Relaxed structures: BaTiO3

In BaTiO3, a fraction x of the Ba atoms was replaced by Sr. Every composition used one cell of 10 atoms with 2 of these sites, and the atoms and the lattice relaxed.

BaSrTi2O6 (R3m), relaxed in PBE:
{"group": "R3m", "cell": {"a": 5.651, "c": 13.933}, "sites": [["Ba", "3a", 0, 0, 0.4993], ["O", "9b", 0.1677, 0.3354, 0.8419], ["O", "9b", 0.1688, 0.3376, 0.3407], ["Sr", "3a", 0, 0, 0.9949], ["Ti", "3a", 0, 0, 0.2436], ["Ti", "3a", 0, 0, 0.7434]]}
